Relaxed structures: Ta3Nb3C2N

In Ta3Nb3C2N, every Nb atom was replaced by V, Mo, Hf or W. Each began in the structure of Ta3Nb3C2N, and the atoms and the lattice relaxed within its symmetry.

Ta3V3C2N (P3), relaxed in PBEsol (VASP):
{"group": "P3", "cell": {"a": 5.155, "c": 4.695}, "sites": [["C", "1a", 0, 0, 0.0312], ["C", "1c", "2/3", "1/3", 0.4751], ["N", "1b", "1/3", "2/3", 0.4786], ["Ta", "3d", 0.0006, 0.3354, 0.7541], ["V", "3d", 0.0041, 0.6612, 0.2509]]}

Ta3Mo3C2N (P3), relaxed in PBEsol (VASP):
{"group": "P3", "cell": {"a": 5.235, "c": 4.844}, "sites": [["C", "1a", 0, 0, 0.0176], ["C", "1c", "2/3", "1/3", 0.4868], ["Mo", "3d", 0.0026, 0.6685, 0.249], ["N", "1b", "1/3", "2/3", 0.4924], ["Ta", "3d", 0.3343, 0.0002, 0.7521]]}

Ta3Hf3C2N (P3), relaxed in PBEsol (VASP):
{"group": "P3", "cell": {"a": 5.459, "c": 5.012}, "sites": [["C", "1a", 0, 0, 0.9877], ["C", "1c", "2/3", "1/3", 0.5123], ["Hf", "3d", 0.0018, 0.6662, 0.2499], ["N", "1b", "1/3", "2/3", 0.5083], ["Ta", "3d", 0.0025, 0.3365, 0.7473]]}

Ta3W3C2N (P3), relaxed in PBEsol (VASP):
{"group": "P3", "cell": {"a": 5.24, "c": 4.852}, "sites": [["C", "1a", 0, 0, 0.0152], ["C", "1c", "2/3", "1/3", 0.4894], ["N", "1b", "1/3", "2/3", 0.4917], ["Ta", "3d", 0.334, 0.0002, 0.7532], ["W", "3d", 0.0013, 0.6683, 0.2481]]}

Ta3V3C2N (P3), held on the lattice of Ta3Nb3C2N, relaxed in r2SCAN (VASP):
{"group": "P3", "cell": {"a": 5.376, "c": 4.94}, "sites": [["C", "1a", 0, 0, 0.0264], ["C", "1c", "2/3", "1/3", 0.4784], ["N", "1b", "1/3", "2/3", 0.482], ["Ta", "3d", 0.0003, 0.3347, 0.7509], ["V", "3d", 0.0039, 0.6608, 0.2535]]}

Ta3V3C2N (P3), held on the lattice of Ta3Nb3C2N, relaxed in PBEsol (VASP):
{"group": "P3", "cell": {"a": 5.339, "c": 4.917}, "sites": [["C", "1a", 0, 0, 0.0256], ["C", "1c", "2/3", "1/3", 0.4785], ["N", "1b", "1/3", "2/3", 0.4815], ["Ta", "3d", 0.0006, 0.3342, 0.749], ["V", "3d", 0.0038, 0.6631, 0.2558]]}
